Orthorhombic MoFeIr2 from first principles

MoFeIr2 was modelled from CrFeIr2 (Pmmm) by replacing Cr by Mo.

Method
We optimised the atoms and lattice with plane-wave r2SCAN in our DFT code, keeping the symmetry. We then ran PBEsol+SOC (VASP) on the result. For comparison we relaxed it with PBEsol (our DFT code).

Computing times, on virtual CPUs of a shared AMD EPYC server
Method | k-points | One run
r2SCAN (our DFT code) | 15×11×7 | 81 s on 1 CPU
r2SCAN (VASP) | 15×11×7 | not given
PBEsol (our DFT code) | 15×11×7 | 57 s on 1 CPU
PBEsol+SOC (VASP) | 15×11×7 | not given
rSCAN (VASP) | 15×11×7 | not given
TM (VASP) | 15×11×7 | not given
PBEsol+DMFT (w2dynamics) | 18×12×8 | not given
One run is the wall time to compute the 4-atom cell from scratch, at fixed geometry with those k-points, plus any analysis of its bands, orbitals and charges, which differs between methods. DMFT's k-points and times are for primitive cells, which can have fewer atoms, and one run covers its bands and all the iterations of its loop.

r2SCAN tends to overstate a metal's moments. Bulk MoFeIr2 was computed with parallel spins. At its relaxed geometry under PBEsol, the lower of two antiparallel starts ends about 25 meV per magnetic atom lower, so the moment, gap and stability given are not the ground state's. That test may not hold for r2SCAN, which finds much larger moments.

Structure
data_MoFeIr2
_symmetry_space_group_name_H-M 'Pmmm'
_symmetry_Int_Tables_number 47
_cell_length_a 2.745
_cell_length_b 3.751
_cell_length_c 5.459
_cell_angle_alpha 90
_cell_angle_beta 90
_cell_angle_gamma 90
loop_
_atom_site_label
_atom_site_fract_x
_atom_site_fract_y
_atom_site_fract_z
Mo1 0 0 0
Fe1 0 0 0.5
Ir1 0.5 0.5 0.2566

Properties
Property | Method and value
Formation energy (eV/atom) | r2SCAN gives −0.225, PBEsol gives −0.193
Spin moment per atom (μB) | r2SCAN gives 0.70, PBEsol gives 0.58, PBEsol+SOC gives 0.60
Volume per atom (Å³) | r2SCAN gives 14.05, PBEsol gives 13.66
Bulk modulus (GPa) | r2SCAN gives 289, PBEsol gives 303

It has no band gap in r2SCAN, and the states at the Fermi level are mainly Ir d, Fe d and Mo d. The hybrid HISS in our DFT code has no result, as it relaxes the parent to another structure. The hybrid HSE06 in our DFT code has no result, as it relaxes the parent to another structure. Dynamical mean-field theory (PBEsol+DMFT in w2dynamics; U = 6.6 eV and J = 0.82 eV on Fe d; U = 3.2 eV and J = 0.53 eV on Mo d) describes the paramagnet at 600 K. Such results depend on U and J. The paramagnet is a bad metal, in which d electrons of Fe scatter too strongly to form quasiparticles, so it has no mass enhancement. It has unscreened d moments of up to 2.0 μB.

Stability
At 0 K, PBEsol finds no imaginary vibration at the zone centre, though the machine-learned potential SevenNet-0 finds it unstable, with imaginary vibration in a supercell of 64 atoms (down to 30i cm⁻¹).